Monoclinic Pd2SiGe from first principles

This crystal was derived from PdGe (Pnma) by making a 2 + 2 superlattice of Ge and Si (010) planes.

We optimised the atoms and lattice with plane-wave PBE in GPAW, keeping the symmetry. For comparison we relaxed it with the machine-learned potential PET-OMAD-S.

Computing times, on virtual CPUs of a shared server
Method | k-points | One run
PBE (GPAW) | 5×5×4 | 2.5 min on 8 CPUs
r2SCAN+rVV10 (VASP) | 5×5×4 | not given
PET-OMAD-S | n/a | under 1 s on 1 CPU
One run is the wall time to compute the 16-atom cell from scratch, at fixed geometry with those k-points, plus any analysis of its bands, orbitals and charges, which differs between methods.

The density of states is a broadened average over interpolated bands, and can be 20% or more from the value at the Fermi level itself.

data_Pd2SiGe
_symmetry_space_group_name_H-M 'P21/c'
_symmetry_Int_Tables_number 14
_cell_length_a 6.941
_cell_length_b 6.337
_cell_length_c 5.763
_cell_angle_alpha 90
_cell_angle_beta 90.06
_cell_angle_gamma 90
loop_
_atom_site_label
_atom_site_fract_x
_atom_site_fract_y
_atom_site_fract_z
Si1 0.6247 0.0646 0.318
Ge1 0.1234 0.0811 0.3159
Pd1 0.3925 0.1956 0.0041
Pd2 0.8551 0.1889 0.0043

Method | Formation energy (eV/atom) | Volume per atom (Å³) | Bulk modulus (GPa) | Density of states within 0.4 eV of E_F (states/eV per atom)
PBE | −0.490 | 15.84 | n/a | 0.31
PET-OMAD-S | −0.575 | 15.15 | 146 | n/a

It has no band gap in PBE.

At 0 K, PET-OMAD-S finds no imaginary vibration at the zone centre.